Relaxed structures: Cr2SeTe

In Cr2SeTe, every Cr atom was replaced by Fe or Ni. Each began in the structure of Cr2SeTe, and the atoms and the lattice relaxed within its symmetry.

Ni2SeTe (P-3m1), held on the lattice of Cr2SeTe, spin-polarized, relaxed in PBE (GPAW):
{"group": "P-3m1", "cell": {"a": 3.943, "c": 12.54}, "sites": [["Ni", "1a", 0, 0, 0], ["Ni", "1b", 0, 0, 0.5], ["Ni", "2c", 0, 0, 0.194], ["Se", "2d", "1/3", "2/3", 0.1241], ["Te", "2d", "1/3", "2/3", 0.608]]}
